Trigonal Sb3Ga3N5As from first principles

Sb3Ga3N5As was built from In3Ga3N5As (P3m1; itself made from GaN by substitution) by replacing In by Sb.

Method
We optimised the atoms and lattice with plane-wave r2SCAN in VASP, keeping the symmetry. We then ran the hybrid HSE06 (VASP) on the result.

Computing times, on virtual CPUs of a shared Intel Xeon server
Method | k-points | One run
r2SCAN (VASP) | 10×10×2 | 5.7 min on 2 CPUs
HLE17 (VASP) | 10×10×2 | 7.1 min on 2 CPUs
MS2 (VASP) | 10×10×2 | 37 min on 2 CPUs
HSE06 (VASP) | 10×10×2 | 52 min on 16 CPUs
One run is the wall time to compute the 12-atom cell from scratch, at fixed geometry with those k-points, plus any analysis of its bands, orbitals and charges, which differs between methods. HSE06 (VASP) takes its exact exchange from every second k-point along each axis.

The cell's proportions changed by 40% as it relaxed. A machine-learned potential finds that this structure, once disturbed, distorts and gains at least 12 meV per atom. HSE06 tends to make a metal's bands too wide and its moments too large, so a GGA is often nearer to measurement. The density of states is a broadened average over interpolated bands, and can be 20% or more from the value at the Fermi level itself.

Properties
Formation energy (eV/atom): r2SCAN gives 0.226
Volume per atom (Å³): r2SCAN gives 18.12
Density of states within 0.4 eV of E_F (states/eV per atom): r2SCAN gives 0.20, HSE06 gives 0.15

It has no band gap in r2SCAN. It has none in HSE06 either.

Stability
At 0 K, the machine-learned potential SevenNet-0 finds it unstable, with imaginary vibration in a supercell of 48 atoms (down to 60i cm⁻¹). In r2SCAN it is unstable against its elements.

Structure
data_Sb3Ga3N5As
_symmetry_space_group_name_H-M 'P3m1'
_symmetry_Int_Tables_number 156
_cell_length_a 3.258
_cell_length_b 3.258
_cell_length_c 23.65
_cell_angle_alpha 90
_cell_angle_beta 90
_cell_angle_gamma 120
loop_
_atom_site_label
_atom_site_fract_x
_atom_site_fract_y
_atom_site_fract_z
N1 0.6667 0.3333 0.3304
N2 0.3333 0.6667 0.1277
N3 0.6667 0.3333 0.6502
N4 0.3333 0.6667 0.4337
N5 0.6667 0.3333 0.9353
Ga1 0.3333 0.6667 0.3388
Ga2 0.3333 0.6667 0.6535
Ga3 0.6667 0.3333 0.8546
As1 0.3333 0.6667 0.7909
Sb1 0.6667 0.3333 0.1707
Sb2 0.6667 0.3333 0.4773
Sb3 0.3333 0.6667 0.9871